Trigonal SnZr2WS8 from first principles

This crystal was built from SnHf2MoS8 (P3m1; itself made from SnS2 by substitution) by replacing Hf by Zr, then replacing Mo by W.

rev-vdW-DF2: plane-wave DFT (VASP), gave the structure

Computing times, on virtual CPUs of a shared server
Method | k-points | One run
rev-vdW-DF2 (VASP) | 11×11×2 | 4.1 min on 16 CPUs
One run is the wall time to compute the 12-atom cell from scratch, at fixed geometry with those k-points, plus any analysis of its bands, orbitals and charges, which differs between methods.

A machine-learned potential finds that this structure, once disturbed, distorts and gains at least 39 meV per atom. The density of states is a broadened average over interpolated bands, and can be 20% or more from the value at the Fermi level itself. The formation energy's elemental references include the S8 molecule.

The crystal is trigonal (P3m1). Its primitive cell in POSCAR format:
SnZr2WS8
1.0
3.5632 0 0
-1.7816 3.0859 0
0 0 23.1857
S W Sn Zr
8 1 1 2
Direct
0.3333 0.6667 0.0589
0.6667 0.3333 0.1797
0.3333 0.6667 0.3113
0.6667 0.3333 0.4364
0.3333 0.6667 0.5661
0.6667 0.3333 0.6893
0.3333 0.6667 0.8191
0.6667 0.3333 0.9392
0 0 0.9991
0 0 0.2456
0 0 0.5013
0 0 0.754

Property | rev-vdW-DF2
Formation energy (eV/atom) | −1.089
Volume per atom (Å³) | 21.25
Density of states within 0.4 eV of E_F (states/eV per atom) | 0.22

It has no band gap in rev-vdW-DF2. The tight-binding model GFN1-xTB disagrees on the density of states within 0.4 eV of E_F, giving 0.40 states/eV per atom.